Relaxed structures: Cd3Zn2S3Se2

In Cd3Zn2S3Se2, one S atom in 9 (next to 1 Cd and 3 Zn) was replaced by P, Sb or Bi. All runs used one cell of 30 atoms, in which the atoms and the lattice relaxed.

Cd3Zn2S3Se2 (Cm), relaxed in PBEsol (VASP):
{"group": "Cm", "cell": {"a": 13.355, "b": 4.045, "c": 9.985, "beta": 118.81}, "sites": [["Cd", "2a", 0.0916, 0.5, 0.3739], ["Cd", "2a", 0.2097, 0, 0.8226], ["Cd", "2a", 0.4079, 0, 0.6104], ["S", "2a", 0.0057, 0, 0.7713], ["S", "2a", 0.0964, 0.5, 0.1247], ["S", "2a", 0.3187, 0.5, 0.9739], ["Se", "2a", 0.1953, 0, 0.5518], ["Se", "2a", 0.3819, 0, 0.3319], ["Zn", "2a", 0.0037, 0, 0.0029], ["Zn", "2a", 0.2892, 0.5, 0.1866]]}

P substituting for S (next to 1 Cd and 3 Zn) in Cd3Zn2S3Se2 (Cm), 1 in 9, relaxed in PBEsol (VASP):
30
Lattice="-6.6944 -6.0674 -0.0307 -6.6944 6.0674 -0.0307 4.8289 0 -8.7072" pbc="T T T"
Zn -1.833 -2.054 -8.659
Zn -8.528 0.032 -8.689
Zn -1.809 2.022 -8.713
P -1.154 -4.045 -7.665
S -1.173 0.008 -7.648
S -1.173 4.037 -7.648
Zn -5.616 2.022 -7.151
Zn -5.593 -2.015 -7.13
Zn 1.101 -0.008 -7.099
Se -5.063 -4.045 -5.853
Se -5.021 -0.002 -5.854
Se -5.021 4.047 -5.854
Cd -2.448 -4.045 -5.547
Cd -2.429 -0.018 -5.468
Cd -2.429 4.063 -5.468
Se -1.922 -2.054 -3.914
Se -8.616 0.032 -3.944
Se -1.91 2.022 -3.923
Cd -6.049 -4.045 -3.411
Cd -6.055 0.005 -3.441
Cd -6.055 4.04 -3.441
S -12.224 -0.01 -2.055
S -5.53 -2.013 -2.025
S -5.497 2.022 -2.032
Cd -3.059 -2.039 -1.553
Cd -9.754 0.016 -1.584
Cd -3.02 2.022 -1.548
S -9.008 -2.004 -0.282
S -2.313 -0.019 -0.251
S -8.965 2.022 -0.271

Sb substituting for S (next to 1 Cd and 3 Zn) in Cd3Zn2S3Se2 (Cm), 1 in 9, spin-polarized, relaxed in PBEsol (VASP):
30
Lattice="-6.7724 -6.1525 0.0048 -6.7724 6.1525 0.0048 4.9316 0 -8.7174" pbc="T T T"
Zn -1.866 -1.861 -8.681
Zn -1.866 5.963 -8.681
Sb -1.096 -4.102 -7.626
S -1.136 0.077 -7.607
S -1.136 4.024 -7.607
Zn -5.612 -2.042 -7.085
Zn 1.161 -0.008 -7.089
Zn -5.352 2.051 -7.134
Se -5.196 -4.102 -5.786
Se -5.007 -0.019 -5.822
Se -5.007 4.12 -5.822
Cd -2.634 -4.102 -5.365
Cd -2.404 -0.037 -5.42
Cd -2.404 4.138 -5.42
Se -1.9 -2.069 -3.867
Se -8.672 0.018 -3.863
Se -1.956 2.051 -3.906
Cd -6.088 0.032 -3.424
Cd -6.088 4.07 -3.424
Cd -6.186 -4.102 -3.333
S -5.618 -2.021 -2.008
S -5.508 2.051 -2.021
S -5.617 6.123 -2.008
Cd -3.134 -2.061 -1.548
Cd -9.906 0.01 -1.543
Cd -3.028 2.051 -1.519
S -8.99 2.051 -0.326
S -9.142 -2.014 -0.24
S -2.369 -0.037 -0.245
Zn -6.676 2.051 -0.018

Bi substituting for S (next to 1 Cd and 3 Zn) in Cd3Zn2S3Se2 (Cm), 1 in 9, spin-polarized, relaxed in PBEsol (VASP):
30
Lattice="-6.7942 -6.172 0.0031 -6.7942 6.172 0.0031 4.9451 0 -8.7126" pbc="T T T"
Zn -1.905 -1.81 -8.691
Zn -1.905 5.924 -8.691
Bi -1.076 -4.115 -7.641
S -1.141 0.094 -7.596
S -1.141 4.021 -7.596
Zn -5.634 -2.044 -7.082
Zn 1.16 -0.013 -7.085
Zn -5.283 2.057 -7.125
Se -5.236 -4.115 -5.788
Se -5.011 -0.023 -5.819
Se -5.011 4.137 -5.819
Cd -2.408 -0.045 -5.406
Cd -2.408 4.16 -5.406
Cd -2.686 -4.115 -5.331
Se -1.9 -2.08 -3.861
Se -8.695 0.023 -3.858
Se -1.967 2.057 -3.906
Cd -6.106 0.036 -3.424
Cd -6.106 4.078 -3.424
Cd -6.221 -4.115 -3.328
S -5.646 -2.025 -2.01
S -5.513 2.057 -2.027
S -5.646 6.14 -2.01
Cd -3.158 -2.069 -1.55
Cd -9.952 0.012 -1.547
Cd -3.034 2.057 -1.519
S -8.997 2.057 -0.353
S -2.392 -0.043 -0.25
S -9.186 -2.014 -0.247
Zn -6.684 2.057 -0.027
